Relaxed structures: Mn

In pure Mn, a fraction x of the Mn atoms was replaced by Fe. Every composition used one cell of 8 atoms, and the atoms and the lattice relaxed.

Mn (Pm-3n), relaxed in MS-B86bl (VASP):
{"group": "Pm-3n", "cell": {"a": 4.376}, "sites": [["Mn", "2a", 0, 0, 0], ["Mn", "6c", 0, 0.5, 0.25]]}

Mn (Pm-3n), relaxed in HSE06 (our DFT code):
{"group": "Pm-3n", "cell": {"a": 4.345}, "sites": [["Mn", "2a", 0, 0, 0], ["Mn", "6c", 0, 0.5, 0.25]]}

Mn5Fe3 (R32), spin-polarized, relaxed in PBEsol (our DFT code):
{"group": "R32", "cell": {"a": 6.217, "c": 7.599}, "sites": [["Fe", "9d", 0, 0.7518, 0], ["Mn", "6c", 0, 0, 0.2517], ["Mn", "9e", 0, 0.2538, 0.5]]}

Mn3Fe5 (R32), spin-polarized, relaxed in PBEsol (GPAW) (doubtful: two programs disagree under PBEsol):
{"group": "R32", "cell": {"a": 6.21, "c": 7.586}, "sites": [["Fe", "6c", 0, 0, 0.2528], ["Fe", "9d", 0, 0.7485, 0], ["Mn", "9e", 0, 0.2565, 0.5]]}

Mn3Fe5 (R32), spin-polarized, relaxed in MS-B86bl (VASP) (doubtful):
{"group": "R32", "cell": {"a": 6.268, "c": 7.943}, "sites": [["Fe", "6c", 0, 0, 0.2512], ["Fe", "9d", 0, 0.7512, 0], ["Mn", "9e", 0, 0.2502, 0.5]]}

Mn3Fe5 (R32), spin-polarized, relaxed in HSE06 (our DFT code):
{"group": "R32", "cell": {"a": 7.201, "c": 7.788}, "sites": [["Fe", "6c", 0, 0, 0.2161], ["Fe", "9d", 0, 0.729, 0], ["Mn", "9e", 0, 0.2547, 0.5]]}

MnFe3 (Pm-3n), spin-polarized, relaxed in PBEsol (our DFT code) (doubtful):
{"group": "Pm-3n", "cell": {"a": 4.424}, "sites": [["Fe", "6c", 0, 0.5, 0.25], ["Mn", "2a", 0, 0, 0]]}

MnFe3 (Pm-3n), spin-polarized, relaxed in HSE06 (our DFT code):
{"group": "Pm-3n", "cell": {"a": 4.781}, "sites": [["Fe", "6c", 0, 0.5, 0.25], ["Mn", "2a", 0, 0, 0]]}

Fe (Pm-3n), spin-polarized, relaxed in MS-B86bl (VASP):
{"group": "Pm-3n", "cell": {"a": 4.552}, "sites": [["Fe", "2a", 0, 0, 0], ["Fe", "6c", 0, 0.5, 0.25]]}
